SnPt3S4Se4 (Cm)

The starting structure is that of PtSe2 (P-3m1), with 1/2 of the Se replaced by S and 1/4 of the Pt replaced by Sn in one ordered arrangement.

Method
Our DFT code relaxed the cell in rVV10, with our DFT code's soft PAW datasets, plane waves to 420 eV, Gaussian smearing of 0.02 eV. That geometry also served for the hybrid HSE06+D3(BJ) (VASP) and the hybrid HSE12+SOC (our DFT code).

Computing times, on virtual CPUs of a shared AMD EPYC server
Method | k-points | One run
rVV10 (our DFT code) | 7×7×7 | 2.1 min on 2 CPUs
r2SCAN+D3(BJ) (VASP) | 7×7×7 | not given
TASK (VASP) | 7×7×7 | not given
HSE12+SOC (our DFT code) | 4×4×4 | 5.3 min on 12 CPUs
HSE06+D3(BJ) (VASP) | 4×4×4 | not given
One run is the wall time to compute the 12-atom cell from scratch, at fixed geometry with those k-points, plus any analysis of its bands, orbitals and charges, which differs between methods.

The formation energy's elemental references include the S8 molecule. HSE12 is a refit of the screened hybrid HSE06, with more exact exchange. The geometry comes from the rVV10 functional, which tends to make lattice constants too large, by up to about 3%.

Structure
Monoclinic, Cm (No. 8), with a = 12.215 Å, b = 3.750 Å, c = 12.871 Å, β = 114.8°
S 2a (0.8865, 0, 0.7817), 2a (0.3887, 0, 0.5535), 2a (0.6048, 0, 0.9643), 2a (0.8766, 0, 0.2800)
Se 2a (0.1399, 0, 0.7402), 2a (0.3639, 0, 0.0251), 2a (0.6414, 0, 0.4538), 2a (0.1066, 0, 0.2053)
Sn 2a (0.0085, 0, 0.5032)
Pt 2a (0.9881, 0, 0.9907), 2a (0.5065, 0, 0.7574), 2a (0.4885, 0, 0.2448)

Sn has 3 S at 2.62 to 2.64 and 3 Se at 2.72 to 2.79 Å.

Properties
Property | Method and value
Band gap (eV) | rVV10 gives 0.22, HSE06+D3(BJ) gives 0.72, HSE12+SOC gives 0.95
Formation energy (eV/atom) | rVV10 gives −0.405
Volume per atom (Å³) | rVV10 gives 22.30

The machine-learned potential PET-OMat-S+D3(BJ) disagrees on the volume per atom, giving 20.33 Å³.

Stability
At 0 K, the machine-learned potential PET-OMat-S+D3(BJ) finds no imaginary vibration in a supercell of 48 atoms.